Relaxed structures: HfPtS2Se2

One point defect at a time was put into HfPtS2Se2: S-on-Se antisite (next to 3 Pt); S-on-Se antisite (next to 3 Hf); Li interstitial. The perfect cell has 24 atoms. Its lattice was held, and the atoms relaxed.

HfPtS2Se2 (P3m1), relaxed in r2SCAN+D3(BJ) (our DFT code):
{"group": "P3m1", "cell": {"a": 3.652, "c": 11.398}, "sites": [["Hf", "1a", 0, 0, 0.9956], ["Pt", "1a", 0, 0, 0.4949], ["S", "1b", "1/3", "2/3", 0.3902], ["S", "1b", "1/3", "2/3", 0.8718], ["Se", "1c", "2/3", "1/3", 0.1371], ["Se", "1c", "2/3", "1/3", 0.6104]]}

HfPtS2Se2 (P3m1), relaxed in rVV10 (our DFT code):
{"group": "P3m1", "cell": {"a": 3.712, "c": 11.36}, "sites": [["Hf", "1a", 0, 0, 0.9953], ["Pt", "1a", 0, 0, 0.4944], ["S", "1b", "1/3", "2/3", 0.387], ["S", "1b", "1/3", "2/3", 0.8703], ["Se", "1c", "2/3", "1/3", 0.1396], ["Se", "1c", "2/3", "1/3", 0.6134]]}

HfPtS2Se2 (P3m1), relaxed in vdW-DF3-opt1 (Quantum ESPRESSO):
{"group": "P3m1", "cell": {"a": 3.652, "c": 11.172}, "sites": [["Hf", "1a", 0, 0, 0.9961], ["Pt", "1a", 0, 0, 0.4938], ["S", "1b", "1/3", "2/3", 0.3868], ["S", "1b", "1/3", "2/3", 0.869], ["Se", "1c", "2/3", "1/3", 0.1417], ["Se", "1c", "2/3", "1/3", 0.6125]]}

A neutral S-on-Se antisite (next to 3 Pt) in HfPtS2Se2 (P3m1), 24-atom cell, relaxed in r2SCAN+D3(BJ) (our DFT code):
{"group": "P3m1", "cell": {"a": 7.304, "c": 11.398}, "sites": [["Hf", "1a", 0, 0, 0.0049], ["Hf", "3d", 0.0002, 0.5001, 0.0051], ["Pt", "1a", 0, 0, 0.5042], ["Pt", "3d", 0.0032, 0.5016, 0.5033], ["S", "1b", "1/3", "2/3", 0.4011], ["S", "1c", "2/3", "1/3", 0.1288], ["S", "1c", "2/3", "1/3", 0.6036], ["S", "3d", 0.1664, 0.3327, 0.6093], ["S", "3d", 0.1667, 0.3334, 0.1289], ["Se", "1b", "1/3", "2/3", 0.8634], ["Se", "3d", 0.3322, 0.1661, 0.3879], ["Se", "3d", 0.3335, 0.1668, 0.8634]]}

A neutral S-on-Se antisite (next to 3 Pt) in HfPtS2Se2 (P3m1), 24-atom cell, relaxed in rVV10 (our DFT code):
{"group": "P3m1", "cell": {"a": 7.424, "c": 11.36}, "sites": [["Hf", "1c", "2/3", "1/3", 0.0052], ["Hf", "3d", 0.1665, 0.333, 0.0058], ["Pt", "1c", "2/3", "1/3", 0.5045], ["Pt", "3d", 0.165, 0.3299, 0.5036], ["S", "1a", 0, 0, 0.3988], ["S", "1b", "1/3", "2/3", 0.1304], ["S", "1b", "1/3", "2/3", 0.6061], ["S", "3d", 0.3334, 0.1667, 0.1305], ["S", "3d", 0.3341, 0.167, 0.6124], ["Se", "1a", 0, 0, 0.8611], ["Se", "3d", 0.0003, 0.5002, 0.861], ["Se", "3d", 0.5006, 0.0012, 0.3847]]}

A neutral S-on-Se antisite (next to 3 Pt) in HfPtS2Se2 (P3m1), 24-atom cell, relaxed in vdW-DF3-opt1 (Quantum ESPRESSO):
{"group": "P3m1", "cell": {"a": 7.304, "c": 11.172}, "sites": [["Hf", "1a", 0, 0, 0.0045], ["Hf", "3d", 0.0003, 0.5001, 0.005], ["Pt", "1a", 0, 0, 0.505], ["Pt", "3d", 0.0033, 0.5017, 0.504], ["S", "1b", "1/3", "2/3", 0.3993], ["S", "1c", "2/3", "1/3", 0.1318], ["S", "1c", "2/3", "1/3", 0.6064], ["S", "3d", 0.1663, 0.3327, 0.6124], ["S", "3d", 0.1666, 0.3332, 0.1318], ["Se", "1b", "1/3", "2/3", 0.8591], ["Se", "3d", 0.3323, 0.1661, 0.3855], ["Se", "3d", 0.3336, 0.1668, 0.8591]]}

A neutral S-on-Se antisite (next to 3 Hf) in HfPtS2Se2 (P3m1), 24-atom cell, relaxed in r2SCAN+D3(BJ) (our DFT code):
{"group": "P3m1", "cell": {"a": 7.304, "c": 11.398}, "sites": [["Hf", "1c", "2/3", "1/3", 0.0029], ["Hf", "3d", 0.1656, 0.3311, 0.0023], ["Pt", "1c", "2/3", "1/3", 0.5061], ["Pt", "3d", 0.1666, 0.3333, 0.5052], ["S", "1a", 0, 0, 0.8774], ["S", "1b", "1/3", "2/3", 0.1261], ["S", "1b", "1/3", "2/3", 0.6097], ["S", "3d", 0.3321, 0.1661, 0.6103], ["S", "3d", 0.3345, 0.1672, 0.1271], ["Se", "1a", 0, 0, 0.3896], ["Se", "3d", 0.0003, 0.5002, 0.8611], ["Se", "3d", 0.5004, 0.0007, 0.39]]}

A neutral S-on-Se antisite (next to 3 Hf) in HfPtS2Se2 (P3m1), 24-atom cell, relaxed in rVV10 (our DFT code):
{"group": "P3m1", "cell": {"a": 7.424, "c": 11.36}, "sites": [["Hf", "1c", "2/3", "1/3", 0.0035], ["Hf", "3d", 0.1655, 0.331, 0.0027], ["Pt", "1c", "2/3", "1/3", 0.5065], ["Pt", "3d", 0.1666, 0.3332, 0.5054], ["S", "1a", 0, 0, 0.8764], ["S", "1b", "1/3", "2/3", 0.1277], ["S", "1b", "1/3", "2/3", 0.6126], ["S", "3d", 0.332, 0.166, 0.6134], ["S", "3d", 0.3346, 0.1673, 0.1288], ["Se", "1a", 0, 0, 0.3863], ["Se", "3d", 0.0004, 0.5002, 0.8587], ["Se", "3d", 0.5004, 0.0008, 0.3868]]}

A neutral S-on-Se antisite (next to 3 Hf) in HfPtS2Se2 (P3m1), 24-atom cell, relaxed in vdW-DF3-opt1 (Quantum ESPRESSO):
{"group": "P3m1", "cell": {"a": 7.304, "c": 11.172}, "sites": [["Hf", "1c", "2/3", "1/3", 0.0023], ["Hf", "3d", 0.1656, 0.3311, 0.0017], ["Pt", "1c", "2/3", "1/3", 0.5075], ["Pt", "3d", 0.1666, 0.3333, 0.5062], ["S", "1a", 0, 0, 0.8735], ["S", "1b", "1/3", "2/3", 0.1288], ["S", "1b", "1/3", "2/3", 0.6131], ["S", "3d", 0.332, 0.166, 0.6138], ["S", "3d", 0.3345, 0.1673, 0.1297], ["Se", "1a", 0, 0, 0.3874], ["Se", "3d", 0.0005, 0.5002, 0.8564], ["Se", "3d", 0.5005, 0.0009, 0.3879]]}

A neutral Li interstitial in HfPtS2Se2 (P3m1), 24-atom cell, relaxed in r2SCAN+D3(BJ) (our DFT code):
{"group": "P3m1", "cell": {"a": 7.304, "c": 11.398}, "sites": [["Hf", "1c", "2/3", "1/3", 0.0264], ["Hf", "3d", 0.1653, 0.3306, 0.0216], ["Li", "1c", "2/3", "1/3", 0.7472], ["Pt", "1c", "2/3", "1/3", 0.5051], ["Pt", "3d", 0.1676, 0.3352, 0.5095], ["S", "1b", "1/3", "2/3", 0.1442], ["S", "1b", "1/3", "2/3", 0.6152], ["S", "3d", 0.3322, 0.1661, 0.148], ["S", "3d", 0.334, 0.167, 0.6133], ["Se", "1a", 0, 0, 0.3938], ["Se", "1a", 0, 0, 0.8781], ["Se", "3d", 0.0009, 0.5005, 0.8798], ["Se", "3d", 0.0031, 0.5015, 0.3928]]}

A neutral Li interstitial in HfPtS2Se2 (P3m1), 24-atom cell, relaxed in rVV10 (our DFT code):
{"group": "P3m1", "cell": {"a": 7.424, "c": 11.36}, "sites": [["Hf", "1c", "2/3", "1/3", 0.0274], ["Hf", "3d", 0.1652, 0.3304, 0.022], ["Li", "1c", "2/3", "1/3", 0.7463], ["Pt", "1c", "2/3", "1/3", 0.505], ["Pt", "3d", 0.1676, 0.3352, 0.5097], ["S", "1b", "1/3", "2/3", 0.1459], ["S", "1b", "1/3", "2/3", 0.6184], ["S", "3d", 0.3321, 0.166, 0.1499], ["S", "3d", 0.3331, 0.1666, 0.6163], ["Se", "1a", 0, 0, 0.3906], ["Se", "1a", 0, 0, 0.8756], ["Se", "3d", 0.0015, 0.5007, 0.8778], ["Se", "3d", 0.0032, 0.5016, 0.3896]]}

A neutral Li interstitial in HfPtS2Se2 (P3m1), 24-atom cell, relaxed in vdW-DF3-opt1 (Quantum ESPRESSO):
{"group": "P3m1", "cell": {"a": 7.304, "c": 11.172}, "sites": [["Hf", "1c", "2/3", "1/3", 0.0269], ["Hf", "3d", 0.1652, 0.3305, 0.0227], ["Li", "1c", "2/3", "1/3", 0.7457], ["Pt", "1c", "2/3", "1/3", 0.5045], ["Pt", "3d", 0.1676, 0.3351, 0.5091], ["S", "1b", "1/3", "2/3", 0.1487], ["S", "1b", "1/3", "2/3", 0.6174], ["S", "3d", 0.3324, 0.1662, 0.1524], ["S", "3d", 0.333, 0.1665, 0.6152], ["Se", "1a", 0, 0, 0.3902], ["Se", "1a", 0, 0, 0.8749], ["Se", "3d", 0.0021, 0.5011, 0.877], ["Se", "3d", 0.0032, 0.5016, 0.3893]]}
